Relaxed structures: CePd2In

Films of CePd2In with (10-10) faces were cut to different thicknesses. Each has the bulk's composition, and bare surfaces. The in-plane lattice was held at the bulk's, and all atoms relaxed.

The (10-10) surface of CePd2In (P63/mmc), 4.0 Å film, spin-polarized, relaxed in PBEsol:
8
Lattice="4.5996 0 0 0 8.8766 0 0 0 15.6555" pbc="T T F"
Ce 0 2.219 6.665
Pd 0 5.315 6.697
Pd 0 8 6.697
In 2.3 0 7.828
In 2.3 4.438 7.828
Pd 0 0.877 8.958
Pd 0 3.562 8.958
Ce 0 6.657 8.991

The (10-10) surface of CePd2In (P63/mmc), 8.0 Å film, spin-polarized, relaxed in PBEsol:
16
Lattice="4.5996 0 0 0 8.8766 0 0 0 19.6388" pbc="T T F"
Pd 0 5.298 6.739
Pd 0 8.017 6.739
Ce 0 2.219 6.773
In 2.3 0.012 7.731
In 2.3 4.426 7.731
Pd 0 0.75 9.207
Pd 0 3.688 9.207
Ce 0 6.657 9.183
Pd 2.3 5.188 10.432
Pd 2.3 8.127 10.432
Ce 2.3 2.219 10.456
In 0 4.451 11.908
In 0 8.864 11.908
Pd 2.3 0.86 12.9
Pd 2.3 3.578 12.9
Ce 2.3 6.657 12.866

The (10-10) surface of CePd2In (P63/mmc), 11.9 Å film, spin-polarized, relaxed in PBEsol:
24
Lattice="4.5996 0 0 0 8.8766 0 0 0 23.622" pbc="T T F"
Pd 0 5.297 6.74
Pd 0 8.018 6.74
Ce 0 2.219 6.761
In 2.3 0.006 7.752
In 2.3 4.433 7.752
Pd 0 0.773 9.173
Pd 0 3.665 9.173
Ce 0 6.657 9.174
Ce 2.3 2.219 10.485
Pd 2.3 5.169 10.463
Pd 2.3 8.146 10.463
In 0 0 11.811
In 0 4.438 11.811
Ce 2.3 6.657 13.137
Pd 2.3 0.731 13.159
Pd 2.3 3.708 13.159
Ce 0 2.219 14.448
Pd 0 5.211 14.449
Pd 0 8.103 14.449
In 2.3 4.444 15.87
In 2.3 8.871 15.87
Pd 0 0.859 16.882
Pd 0 3.58 16.882
Ce 0 6.657 16.861
